Relaxed structures: HfSe2

In HfSe2, one Hf atom in 9 was replaced by Ta or Bi. All runs used one cell of 27 atoms, in which the atoms and the lattice relaxed.

Ta substituting for Hf in HfSe2 (P-3m1), 1 in 9, spin-polarized, relaxed in PBE+D3(BJ) (VASP):
{"group": "R-3m", "cell": {"a": 11.028, "c": 18.25}, "sites": [["Hf", "6c", 0, 0, 0.3337], ["Hf", "18f", 0, 0.3326, 0], ["Se", "18h", 0.1082, 0.2164, 0.9127], ["Se", "18h", 0.1102, 0.5551, 0.2455], ["Se", "18h", 0.1109, 0.5554, 0.9123], ["Ta", "3a", 0, 0, 0]]}

Bi substituting for Hf in HfSe2 (P-3m1), 1 in 9, relaxed in PBE+D3(BJ) (VASP):
{"group": "R-3m", "cell": {"a": 11.299, "c": 18.007}, "sites": [["Bi", "3a", 0, 0, 0], ["Hf", "6c", 0, 0, 0.3336], ["Hf", "18f", 0, 0.3343, 0], ["Se", "18h", 0.092, 0.546, 0.5768], ["Se", "18h", 0.1103, 0.2206, 0.2468], ["Se", "18h", 0.111, 0.2221, 0.5792]]}
